Relaxed structures: YScInN3

The amount of O in YScInN3 was varied, by putting it in place of one N atom (next to 4 In, 1 Sc and 1 Y) in cells of 54, 30 and 12 atoms. In each cell the atoms and the lattice relaxed.

O substituting for N (next to 4 In, 1 Sc and 1 Y) in YScInN3 (I4mm), 3.7% O, relaxed in PBEsol (VASP):
{"group": "I4mm", "cell": {"a": 9.957, "c": 13.907}, "sites": [["In", "2a", 0, 0, 0.3275], ["In", "8c", 0.1719, 0.1719, 0.8293], ["In", "8d", 0, 0.3332, 0.329], ["N", "2a", 0, 0, 0.1651], ["N", "2a", 0, 0, 0.5118], ["N", "8c", 0.1646, 0.1646, 0.3286], ["N", "8c", 0.1658, 0.1658, 0.6688], ["N", "8c", 0.1664, 0.1664, 0.0061], ["N", "8d", 0, 0.3309, 0.8288], ["N", "8d", 0, 0.333, 0.1676], ["N", "8d", 0, 0.3331, 0.5082], ["O", "2a", 0, 0, 0.8292], ["Sc", "2a", 0, 0, 0.6659], ["Sc", "8c", 0.1662, 0.1662, 0.1669], ["Sc", "8d", 0, 0.3331, 0.6674], ["Y", "2a", 0, 0, 0.9996], ["Y", "8c", 0.1663, 0.1663, 0.4999], ["Y", "8d", 0, 0.3337, 0.9995]]}

O substituting for N (next to 4 In, 1 Sc and 1 Y) in YScInN3 (I4mm), 6.67% O, relaxed in PBEsol (VASP):
{"group": "I4", "cell": {"a": 7.447, "c": 13.817}, "sites": [["In", "2a", 0, 0, 0.538], ["In", "8c", 0.1031, 0.6917, 0.0368], ["N", "2a", 0, 0, 0.3574], ["N", "2a", 0, 0, 0.7001], ["N", "8c", 0.0988, 0.7021, 0.198], ["N", "8c", 0.0996, 0.7006, 0.861], ["N", "8c", 0.1043, 0.7004, 0.5381], ["O", "2a", 0, 0, 0.0374], ["Sc", "2a", 0, 0, 0.2012], ["Sc", "8c", 0.1029, 0.6996, 0.6996], ["Y", "2a", 0, 0, 0.8656], ["Y", "8c", 0.1006, 0.7, 0.3665]]}

O substituting for N (next to 4 In, 1 Sc and 1 Y) in YScInN3 (I4mm), 16.7% O, relaxed in PBEsol (VASP):
12
Lattice="-3.3354 3.3354 0 -3.3363 -3.3363 0 -1.6682 -1.6682 6.9645" pbc="T T T"
N -5.004 -1.669 0.048
Sc -3.336 0 0.018
In -1.668 -1.668 2.233
O -3.336 -3.336 2.262
In -5.004 -1.669 2.28
N -3.336 0 2.255
Y -3.336 0 4.644
Y -3.336 -3.336 4.675
N -5.004 -1.669 4.666
N -1.668 -1.668 4.821
Sc -1.668 -1.668 6.929
N -3.336 -3.336 6.956
